Relaxed structures: GeSnS3Te

Biaxial strain was applied to GeSnS3Te in the (0001) plane. Positive strain is tensile. Indices refer to the conventional cell of the ordered crystal (P3m1). The atoms and the rest of the lattice relaxed, so that the only stress is the imposed one.

GeSnS3Te (P3m1), relaxed in rev-vdW-DF2 (VASP):
{"group": "P3m1", "cell": {"a": 3.635, "c": 12.039}, "sites": [["Ge", "1a", 0, 0, 0.1201], ["S", "1a", 0, 0, 0.7703], ["S", "1b", "1/3", "2/3", 0.0088], ["S", "1c", "2/3", "1/3", 0.2342], ["Sn", "1c", "2/3", "1/3", 0.646], ["Te", "1b", "1/3", "2/3", 0.4707]]}

GeSnS3Te (P3m1), relaxed in LDA (CP2K):
{"group": "P3m1", "cell": {"a": 3.581, "c": 11.651}, "sites": [["Ge", "1a", 0, 0, 0.1176], ["S", "1a", 0, 0, 0.775], ["S", "1b", "1/3", "2/3", 0.0042], ["S", "1c", "2/3", "1/3", 0.2333], ["Sn", "1c", "2/3", "1/3", 0.6489], ["Te", "1b", "1/3", "2/3", 0.471]]}

GeSnS3Te (P3m1), -0.5% biaxial strain in the (0001) plane, relaxed in r2SCAN+D3(BJ) (our DFT code) (doubtful: two programs disagree under rVV10):
{"group": "P3m1", "cell": {"a": 3.6, "c": 12.244}, "sites": [["Ge", "1a", 0, 0, 0.1192], ["S", "1a", 0, 0, 0.7659], ["S", "1b", "1/3", "2/3", 0.0112], ["S", "1c", "2/3", "1/3", 0.2291], ["Sn", "1c", "2/3", "1/3", 0.6453], ["Te", "1b", "1/3", "2/3", 0.4792]]}

GeSnS3Te (P3m1), -0.5% biaxial strain in the (0001) plane, relaxed in rVV10 (our DFT code) (doubtful: two programs disagree under rVV10):
{"group": "P3m1", "cell": {"a": 3.678, "c": 12.204}, "sites": [["Ge", "1a", 0, 0, 0.1178], ["S", "1a", 0, 0, 0.7734], ["S", "1b", "1/3", "2/3", 0.0063], ["S", "1c", "2/3", "1/3", 0.2319], ["Sn", "1c", "2/3", "1/3", 0.6502], ["Te", "1b", "1/3", "2/3", 0.4704]]}

GeSnS3Te (P3m1), -0.5% biaxial strain in the (0001) plane, relaxed in rev-vdW-DF2 (VASP):
{"group": "P3m1", "cell": {"a": 3.617, "c": 12.115}, "sites": [["Ge", "1a", 0, 0, 0.1197], ["S", "1a", 0, 0, 0.7709], ["S", "1b", "1/3", "2/3", 0.0087], ["S", "1c", "2/3", "1/3", 0.2333], ["Sn", "1c", "2/3", "1/3", 0.6468], ["Te", "1b", "1/3", "2/3", 0.4706]]}

GeSnS3Te (P3m1), -0.5% biaxial strain in the (0001) plane, relaxed in HSE06+D3(BJ) (our DFT code):
{"group": "P3m1", "cell": {"a": 3.557, "c": 11.809}, "sites": [["Ge", "1a", 0, 0, 0.1197], ["S", "1a", 0, 0, 0.7696], ["S", "1b", "1/3", "2/3", 0.0088], ["S", "1c", "2/3", "1/3", 0.2327], ["Sn", "1c", "2/3", "1/3", 0.645], ["Te", "1b", "1/3", "2/3", 0.4743]]}

GeSnS3Te (P3m1), -1% biaxial strain in the (0001) plane, relaxed in r2SCAN+D3(BJ) (our DFT code) (doubtful: two programs disagree under rVV10):
{"group": "P3m1", "cell": {"a": 3.582, "c": 12.292}, "sites": [["Ge", "1a", 0, 0, 0.1193], ["S", "1a", 0, 0, 0.766], ["S", "1b", "1/3", "2/3", 0.0113], ["S", "1c", "2/3", "1/3", 0.2292], ["Sn", "1c", "2/3", "1/3", 0.6453], ["Te", "1b", "1/3", "2/3", 0.4789]]}

GeSnS3Te (P3m1), -1% biaxial strain in the (0001) plane, relaxed in rVV10 (our DFT code) (doubtful: two programs disagree under rVV10):
{"group": "P3m1", "cell": {"a": 3.659, "c": 12.321}, "sites": [["Ge", "1a", 0, 0, 0.117], ["S", "1a", 0, 0, 0.7744], ["S", "1b", "1/3", "2/3", 0.0061], ["S", "1c", "2/3", "1/3", 0.2302], ["Sn", "1c", "2/3", "1/3", 0.6517], ["Te", "1b", "1/3", "2/3", 0.4705]]}

GeSnS3Te (P3m1), -1% biaxial strain in the (0001) plane, relaxed in rev-vdW-DF2 (VASP):
{"group": "P3m1", "cell": {"a": 3.598, "c": 12.277}, "sites": [["Ge", "1a", 0, 0, 0.1184], ["S", "1a", 0, 0, 0.7726], ["S", "1b", "1/3", "2/3", 0.0082], ["S", "1c", "2/3", "1/3", 0.2307], ["Sn", "1c", "2/3", "1/3", 0.6494], ["Te", "1b", "1/3", "2/3", 0.4707]]}

GeSnS3Te (P3m1), -1% biaxial strain in the (0001) plane, relaxed in HSE06+D3(BJ) (our DFT code):
{"group": "P3m1", "cell": {"a": 3.539, "c": 11.853}, "sites": [["Ge", "1a", 0, 0, 0.12], ["S", "1a", 0, 0, 0.7697], ["S", "1b", "1/3", "2/3", 0.0093], ["S", "1c", "2/3", "1/3", 0.2331], ["Sn", "1c", "2/3", "1/3", 0.6449], ["Te", "1b", "1/3", "2/3", 0.473]]}

GeSnS3Te (P3m1), -1.5% biaxial strain in the (0001) plane, relaxed in r2SCAN+D3(BJ) (our DFT code):
{"group": "P3m1", "cell": {"a": 3.564, "c": 12.342}, "sites": [["Ge", "1a", 0, 0, 0.1194], ["S", "1a", 0, 0, 0.766], ["S", "1b", "1/3", "2/3", 0.0114], ["S", "1c", "2/3", "1/3", 0.2292], ["Sn", "1c", "2/3", "1/3", 0.6454], ["Te", "1b", "1/3", "2/3", 0.4786]]}

GeSnS3Te (P3m1), -1.5% biaxial strain in the (0001) plane, relaxed in rVV10 (our DFT code):
{"group": "P3m1", "cell": {"a": 3.641, "c": 12.42}, "sites": [["Ge", "1a", 0, 0, 0.1167], ["S", "1a", 0, 0, 0.7749], ["S", "1b", "1/3", "2/3", 0.0063], ["S", "1c", "2/3", "1/3", 0.2292], ["Sn", "1c", "2/3", "1/3", 0.6526], ["Te", "1b", "1/3", "2/3", 0.4703]]}

GeSnS3Te (P3m1), -1.5% biaxial strain in the (0001) plane, relaxed in rev-vdW-DF2 (VASP):
{"group": "P3m1", "cell": {"a": 3.58, "c": 12.362}, "sites": [["Ge", "1a", 0, 0, 0.118], ["S", "1a", 0, 0, 0.773], ["S", "1b", "1/3", "2/3", 0.0082], ["S", "1c", "2/3", "1/3", 0.2298], ["Sn", "1c", "2/3", "1/3", 0.6501], ["Te", "1b", "1/3", "2/3", 0.4709]]}

GeSnS3Te (P3m1), -1.5% biaxial strain in the (0001) plane, relaxed in HSE06+D3(BJ) (our DFT code):
{"group": "P3m1", "cell": {"a": 3.521, "c": 11.909}, "sites": [["Ge", "1a", 0, 0, 0.1202], ["S", "1a", 0, 0, 0.77], ["S", "1b", "1/3", "2/3", 0.0095], ["S", "1c", "2/3", "1/3", 0.233], ["Sn", "1c", "2/3", "1/3", 0.6453], ["Te", "1b", "1/3", "2/3", 0.4719]]}

GeSnS3Te (P3m1), -1.5% biaxial strain in the (0001) plane, relaxed in LDA (CP2K):
{"group": "P3m1", "cell": {"a": 3.528, "c": 11.919}, "sites": [["Ge", "1a", 0, 0, 0.1163], ["S", "1a", 0, 0, 0.7768], ["S", "1b", "1/3", "2/3", 0.0042], ["S", "1c", "2/3", "1/3", 0.2303], ["Sn", "1c", "2/3", "1/3", 0.6519], ["Te", "1b", "1/3", "2/3", 0.4704]]}

GeSnS3Te (P3m1), -1.5% biaxial strain in the (0001) plane, other dimensions held, relaxed in r2SCAN+D3(BJ) (our DFT code) (doubtful: two programs disagree under rVV10):
{"group": "P3m1", "cell": {"a": 3.564, "c": 12.197}, "sites": [["Ge", "1a", 0, 0, 0.1189], ["S", "1a", 0, 0, 0.7678], ["S", "1b", "1/3", "2/3", 0.0099], ["S", "1c", "2/3", "1/3", 0.2299], ["Sn", "1c", "2/3", "1/3", 0.6459], ["Te", "1b", "1/3", "2/3", 0.4776]]}

GeSnS3Te (P3m1), -1.5% biaxial strain in the (0001) plane, other dimensions held, relaxed in rVV10 (our DFT code) (doubtful: two programs disagree under rVV10):
{"group": "P3m1", "cell": {"a": 3.641, "c": 12.099}, "sites": [["Ge", "1a", 0, 0, 0.1169], ["S", "1a", 0, 0, 0.777], ["S", "1b", "1/3", "2/3", 0.004], ["S", "1c", "2/3", "1/3", 0.2323], ["Sn", "1c", "2/3", "1/3", 0.6519], ["Te", "1b", "1/3", "2/3", 0.4679]]}

GeSnS3Te (P3m1), -1.5% biaxial strain in the (0001) plane, other dimensions held, relaxed in rev-vdW-DF2 (VASP):
{"group": "P3m1", "cell": {"a": 3.58, "c": 12.041}, "sites": [["Ge", "1a", 0, 0, 0.118], ["S", "1a", 0, 0, 0.7757], ["S", "1b", "1/3", "2/3", 0.0057], ["S", "1c", "2/3", "1/3", 0.2328], ["Sn", "1c", "2/3", "1/3", 0.6499], ["Te", "1b", "1/3", "2/3", 0.4679]]}

GeSnS3Te (P3m1), -1.5% biaxial strain in the (0001) plane, other dimensions held, relaxed in HSE06+D3(BJ) (our DFT code):
{"group": "P3m1", "cell": {"a": 3.521, "c": 11.753}, "sites": [["Ge", "1a", 0, 0, 0.1195], ["S", "1a", 0, 0, 0.7721], ["S", "1b", "1/3", "2/3", 0.0076], ["S", "1c", "2/3", "1/3", 0.2337], ["Sn", "1c", "2/3", "1/3", 0.6459], ["Te", "1b", "1/3", "2/3", 0.4712]]}
